Crystal record: Ru2Mo3N5 (P-6m2)

Ru2Mo3N5 was derived from W2Mo3N5 (P-6m2; itself made from MoN by substitution) by replacing W by Ru.

How was it computed?
Structure relaxed by PBEsol in our DFT code. Also run on that structure: the hybrid HSE06 (our DFT code). Relaxed separately: the machine-learned potential PET-MAD-S 1.6 and r2SCAN (our DFT code).

Computing times, on virtual CPUs of a shared AMD EPYC server
Method | k-points | One run
PBEsol (our DFT code) | 12×12×2 | 33 s on 1 CPU
r2SCAN (our DFT code) | 12×12×2 | 57 s on 1 CPU
TM (VASP) | 12×12×2 | not given
HSE06 (our DFT code) | 11×11×2 | 59 s on 4 CPUs
HSE12s (our DFT code) | 11×11×2 | 1.7 min on 4 CPUs
PET-MAD-S 1.6 | n/a | under 1 s on 1 CPU
One run is the wall time to compute the 10-atom cell from scratch, at fixed geometry with those k-points, plus any analysis of its bands, orbitals and charges, which differs between methods.

A machine-learned potential finds that this structure, once disturbed, distorts and gains at least 203 meV per atom. HSE06 tends to make a metal's bands too wide and its moments too large, so a GGA is often nearer to measurement. The density of states is a broadened average over interpolated bands, and can be 20% or more from the value at the Fermi level itself.

What does the calculation predict?
Formation energy (eV/atom): PBEsol gives −0.073, PET-MAD-S 1.6 gives −0.023, r2SCAN gives 0.007
Volume per atom (Å³): PBEsol gives 10.01, PET-MAD-S 1.6 gives 10.37, r2SCAN gives 10.25
Density of states at E_F (states/eV per atom): PBEsol gives 0.63, HSE06 gives 0.54, r2SCAN gives 0.61
Highest phonon at Γ (cm⁻¹): PBEsol gives 616, PET-MAD-S 1.6 gives 667

It has no band gap in PBEsol, and the states at the Fermi level are mainly Ru d and Mo d. It has none in HSE06 or HSE12s either.

What is known of its stability?
At 0 K, PBEsol finds it unstable, with imaginary vibration at the zone centre (down to 129i cm⁻¹).

Where are the atoms?
data_Ru2Mo3N5
_symmetry_space_group_name_H-M 'P-6m2'
_symmetry_Int_Tables_number 187
_cell_length_a 2.84
_cell_length_b 2.84
_cell_length_c 14.341
_cell_angle_alpha 90
_cell_angle_beta 90
_cell_angle_gamma 120
loop_
_atom_site_label
_atom_site_fract_x
_atom_site_fract_y
_atom_site_fract_z
N1 0.6667 0.3333 0.2831
N2 0.6667 0.3333 0.0963
N3 0.6667 0.3333 0.5
Mo1 0 0 0.1967
Mo2 0 0 0
Ru1 0 0 0.4099